Computed properties of Re3V3Pt2 (P-6m2)

Re3V3Pt2 was built from Re3Mn3Pt2 (P-6m2; itself made from Mn3Pt by substitution) by replacing Mn by V.

VASP relaxed the cell in PBEsol, with PBE PAW potentials (V_sv, Re, Pt), a 500 eV cutoff, Gaussian smearing of 0.1 eV. A copy was also relaxed with the machine-learned potential PET-OMat-S.

Computing times, on virtual CPUs of a shared server
Method | k-points | One run
PBEsol (VASP) | 8×8×9 | 1.8 min on 2 CPUs
revTPSS (VASP) | 8×8×9 | 4.3 min on 4 CPUs
PET-OMat-S | n/a | under 1 s on 1 CPU
One run is the wall time to compute the 8-atom cell from scratch, at fixed geometry with those k-points, plus any analysis of its bands, orbitals and charges, which differs between methods.

The density of states is a broadened average over interpolated bands, and can be 20% or more from the value at the Fermi level itself.

The crystal is hexagonal (P-6m2). Its primitive cell in extended XYZ format, in Å:
8
Lattice="5.5016 0 0 -2.7508 4.7645 0 0 0 4.3004" pbc="T T T"
V 2.751 0.021 2.15
V 4.108 2.372 2.15
V 1.393 2.372 2.15
Re 2.751 3.081 0
Re 1.458 0.842 0
Re 4.044 0.842 0
Pt 0 0 2.15
Pt 0 3.176 0

Formation energy (eV/atom): PBEsol gives −0.237, PET-OMat-S gives −0.244
Volume per atom (Å³): PBEsol gives 14.09, PET-OMat-S gives 14.59
Bulk modulus (GPa): PET-OMat-S gives 245
Density of states at E_F (states/eV per atom): PBEsol gives 1.18

It has no band gap in PBEsol, and the states at the Fermi level are mainly V d and Re d.

At 0 K, PET-OMat-S finds no imaginary vibration in a supercell of 64 atoms.